Relaxed structures: Ti2NbN3

Films of Ti2NbN3 with (110) faces were cut to different thicknesses. Each has the bulk's composition, and bare surfaces. Indices refer to the conventional cell of the ordered crystal (I4/mmm). On the cubic axes of the simpler crystal in which Ti and Nb aren't told apart, (110) is of the type {100}. The in-plane lattice was held at the bulk's, and all atoms relaxed.

The (110) surface of Ti2NbN3 (I4/mmm), 4.3 Å film, relaxed in PBEsol (VASP):
12
Lattice="6.7421 0.0004 0 -1.3568 4.0559 0 0 0 15.1385" pbc="T T F"
N 0 0 6.37
N 3.998 1.337 6.471
N 1.388 2.719 6.471
Ti 2.027 0.678 6.617
Nb -0.678 2.028 6.616
Ti 3.358 3.378 6.617
Nb 0 0 8.522
Ti 4.037 1.35 8.521
Ti 1.349 2.706 8.521
N 2.066 0.691 8.667
N 3.319 3.365 8.667
N -0.678 2.028 8.768

The (110) surface of Ti2NbN3 (I4/mmm), 6.4 Å film, relaxed in PBEsol (VASP):
18
Lattice="6.7421 0.0004 0 -1.3568 4.0559 0 0 0 17.2769" pbc="T T F"
N 0 0 6.338
N 4.014 1.343 6.449
N 1.371 2.714 6.449
Nb -0.678 2.028 6.635
Ti 2.053 0.687 6.662
Ti 3.333 3.37 6.662
Nb 0 0 8.638
N 2.07 0.693 8.638
Ti 4.05 1.355 8.638
N -0.678 2.028 8.638
Ti 1.336 2.702 8.638
N 3.315 3.364 8.638
Ti 2.053 0.687 10.615
Nb -0.678 2.028 10.642
Ti 3.333 3.37 10.615
N 4.014 1.343 10.828
N 1.371 2.714 10.828
N 0 0 10.938

The (110) surface of Ti2NbN3 (I4/mmm), 8.6 Å film, relaxed in PBEsol (VASP):
24
Lattice="6.7421 0.0004 0 -1.3568 4.0559 0 0 0 19.4154" pbc="T T F"
N 0 0 6.271
N 4.003 1.339 6.486
N 1.382 2.717 6.486
Ti 2.022 0.676 6.638
Nb -0.678 2.028 6.608
Ti 3.364 3.38 6.638
Nb 0 0 8.526
N 2.06 0.689 8.628
N 3.325 3.367 8.628
Ti 4.04 1.351 8.663
N -0.678 2.028 8.681
Ti 1.345 2.705 8.663
N 0 0 10.734
Ti 2.024 0.677 10.752
N 4.004 1.339 10.787
N 1.382 2.717 10.787
Ti 3.362 3.379 10.752
Nb -0.678 2.028 10.89
Nb 0 0 12.807
Ti 4.042 1.352 12.778
Ti 1.343 2.704 12.778
N 2.06 0.689 12.929
N 3.325 3.367 12.929
N -0.678 2.028 13.144
